Crystal record: BeCd2HgS4 (I-42m)

BeCd2HgS4 was derived from MgCd2HgS4 (I-42m) by replacing Mg by Be.

VASP relaxed the cell in HSE06, with PBE PAW potentials (Be, S, Cd, Hg), a 450 eV cutoff, Gaussian smearing of 0.02 eV, 25% exact exchange screened at 0.2 1/Å, and energies, forces and stresses corrected to twice the k-points along each axis by r2SCAN's change. A copy was also relaxed with r2SCAN (VASP) and the machine-learned potential PET-OMat-S.

Computing times, on virtual CPUs of a shared Intel Xeon server
Method | k-points | One run
HSE06 (VASP) | 2×2×2 | 4.5 min on 1 CPU
r2SCAN (VASP) | 6×6×6 | 3 min on 4 CPUs
MN15 (VASP) | 3×3×3 | 6.3 min on 6 CPUs
PET-OMat-S | n/a | under 1 s on 1 CPU
One run is the wall time to compute the 8-atom cell from scratch, at fixed geometry with those k-points, plus any analysis of its bands, orbitals and charges, which differs between methods. Semilocal runs correct the energies, forces and stresses of HSE06 (VASP) and MN15 (VASP) for a coarse k-mesh, and a single run's time leaves them out.

Spin-orbit coupling is left out of the properties listed below, though the crystal holds Hg. The formation energy's elemental references include the S8 molecule. Optical values are for the mean permittivity over polarisations, from direct transitions, broadened by 0.1 eV or more, and lack excitons, local fields and phonons. They have a k-mesh of their own (10×10×10), which can leave them a few per cent off. For HSE06 they come from its own bands, often on a coarser mesh. The onset of absorption is not the band gap. In tests on known crystals, it was typically 23% too low in PBEsol and 8% too low in r2SCAN, but 9% too high with the hybrid HSE06. In tests on transparent crystals, the index at 589 nm was typically 11% too high in PBEsol and 6% too high in r2SCAN, and 3 or 4% off with the hybrid HSE06. The HSE06 k-mesh is coarse, which can put its gap about 0.1 eV off.

Property | HSE06 | r2SCAN | PET-OMat-S
Band gap (eV) | 2.25 | 1.59 | n/a
Formation energy (eV/atom) | −0.691 | −0.728 | −0.594
Volume per atom (Å³) | 22.16 | 22.22 | 22.71
Onset of strong absorption (10 per μm), in eV | 3.52 | 2.82 | n/a
Reflectance at 589 nm (%) | 18.8 | 21.9 | n/a
Refractive index at 589 nm | 2.53 | 2.74 | n/a

In HSE06 the gap is direct; the valence edge is mainly S p. MN15 typically makes a semiconductor's gap 1.1 eV too wide. The hybrid MN15 in the program VASP disagrees on the band gap, giving 3.59 eV.

At 0 K, PET-OMat-S finds no imaginary vibration in a supercell of 64 atoms.

The crystal is tetragonal, I-42m (No. 121), with a = 5.635 Å, c = 11.170 Å. Its sites are Be 2a (0, 0, 0); S 8i (0.284, 0.284, 0.3883); Cd 4d (0, 1/2, 1/4); Hg 2b (0, 0, 1/2).